Relaxed structures: CaTiSiO5

In CaTiSiO5, a fraction x of the Si atoms was replaced by Sn. Every composition used one cell of 16 atoms with 2 of these sites, and the atoms and the lattice relaxed.

CaTiSiO5 (C2/c), relaxed in HSE06:
{"group": "C2/c", "cell": {"a": 6.596, "b": 8.68, "c": 7.043, "beta": 114.01}, "sites": [["Ca", "4e", 0, 0.3284, 0.75], ["O", "4e", 0, 0.0686, 0.75], ["O", "8f", 0.0983, 0.2128, 0.1153], ["O", "8f", 0.1866, 0.4362, 0.4073], ["Si", "4e", 0, 0.3196, 0.25], ["Ti", "4a", 0, 0, 0]]}

CaTiSiO5 (C2/c), relaxed in r2SCAN:
{"group": "C2/c", "cell": {"a": 6.574, "b": 8.698, "c": 7.038, "beta": 113.81}, "sites": [["Ca", "4e", 0, 0.3296, 0.75], ["O", "4e", 0, 0.0702, 0.75], ["O", "8f", 0.1013, 0.2125, 0.1169], ["O", "8f", 0.1853, 0.4352, 0.4102], ["Si", "4e", 0, 0.319, 0.25], ["Ti", "4a", 0, 0, 0]]}

CaTiSiO5 (C2/c), relaxed in r2SCAN+D3(BJ)-ATM:
{"group": "C2/c", "cell": {"a": 6.548, "b": 8.683, "c": 7.015, "beta": 113.71}, "sites": [["Ca", "4e", 0, 0.3302, 0.75], ["O", "4e", 0, 0.0709, 0.75], ["O", "8f", 0.1025, 0.2122, 0.1173], ["O", "8f", 0.1849, 0.4349, 0.4116], ["Si", "4e", 0, 0.3188, 0.25], ["Ti", "4a", 0, 0, 0]]}

Ca2Ti2SnSiO10 (C2), relaxed in PBEsol:
{"group": "C2", "cell": {"a": 6.741, "b": 8.878, "c": 7.232, "beta": 114.5}, "sites": [["Ca", "2a", 0, 0.6773, 0], ["Ca", "2b", 0, 0.3237, 0.5], ["O", "2a", 0, 0.9342, 0], ["O", "2b", 0, 0.0583, 0.5], ["O", "4c", 0.0885, 0.2142, 0.8621], ["O", "4c", 0.1205, 0.7956, 0.3358], ["O", "4c", 0.1911, 0.4343, 0.1529], ["O", "4c", 0.1943, 0.5463, 0.686], ["Si", "2a", 0, 0.3219, 0], ["Sn", "2b", 0, 0.6929, 0.5], ["Ti", "4c", 0.0023, 0.0055, 0.2419]]}

Ca2Ti2SnSiO10 (C2), relaxed in r2SCAN:
{"group": "C2", "cell": {"a": 6.749, "b": 8.908, "c": 7.238, "beta": 114.38}, "sites": [["Ca", "2a", 0, 0.6765, 0], ["Ca", "2b", 0, 0.3242, 0.5], ["O", "2a", 0, 0.9342, 0], ["O", "2b", 0, 0.0592, 0.5], ["O", "4c", 0.0889, 0.214, 0.8638], ["O", "4c", 0.1194, 0.7963, 0.3372], ["O", "4c", 0.1899, 0.4328, 0.1526], ["O", "4c", 0.1947, 0.5477, 0.6849], ["Si", "2a", 0, 0.3215, 0], ["Sn", "2b", 0, 0.6925, 0.5], ["Ti", "4c", 0.0022, 0.0052, 0.2418]]}

Ca2Ti2SnSiO10 (C2), relaxed in r2SCAN+D3(BJ)-ATM:
{"group": "C2", "cell": {"a": 6.714, "b": 8.892, "c": 7.213, "beta": 114.22}, "sites": [["Ca", "2a", 0, 0.6757, 0], ["Ca", "2b", 0, 0.3249, 0.5], ["O", "2a", 0, 0.9333, 0], ["O", "2b", 0, 0.0599, 0.5], ["O", "4c", 0.0904, 0.2137, 0.8643], ["O", "4c", 0.1206, 0.7967, 0.3377], ["O", "4c", 0.1895, 0.4325, 0.1541], ["O", "4c", 0.1938, 0.5481, 0.6873], ["Si", "2a", 0, 0.3213, 0], ["Sn", "2b", 0, 0.6925, 0.5], ["Ti", "4c", 0.0022, 0.0052, 0.2417]]}

CaTiSnO5 (C2/c), unstable to distortion according to a learned potential, relaxed in PBEsol:
{"group": "C2/c", "cell": {"a": 6.849, "b": 9.167, "c": 7.35, "beta": 114.01}, "sites": [["Ca", "4e", 0, 0.3149, 0.75], ["O", "4e", 0, 0.0589, 0.75], ["O", "8f", 0.1093, 0.2029, 0.0875], ["O", "8f", 0.2001, 0.4521, 0.4333], ["Sn", "4e", 0, 0.3155, 0.25], ["Ti", "4a", 0, 0, 0]]}

CaTiSnO5 (C2/c), unstable to distortion according to a learned potential, relaxed in r2SCAN:
{"group": "C2/c", "cell": {"a": 6.856, "b": 9.202, "c": 7.356, "beta": 113.79}, "sites": [["Ca", "4e", 0, 0.3157, 0.75], ["O", "4e", 0, 0.0593, 0.75], ["O", "8f", 0.1079, 0.2025, 0.0887], ["O", "8f", 0.1996, 0.4515, 0.4319], ["Sn", "4e", 0, 0.3162, 0.25], ["Ti", "4a", 0, 0, 0]]}

CaTiSnO5 (C2/c), unstable to distortion according to a learned potential, relaxed in r2SCAN+D3(BJ)-ATM:
{"group": "C2/c", "cell": {"a": 6.806, "b": 9.188, "c": 7.325, "beta": 113.51}, "sites": [["Ca", "4e", 0, 0.317, 0.75], ["O", "4e", 0, 0.0607, 0.75], ["O", "8f", 0.1102, 0.2016, 0.0899], ["O", "8f", 0.1986, 0.4505, 0.4353], ["Sn", "4e", 0, 0.3161, 0.25], ["Ti", "4a", 0, 0, 0]]}
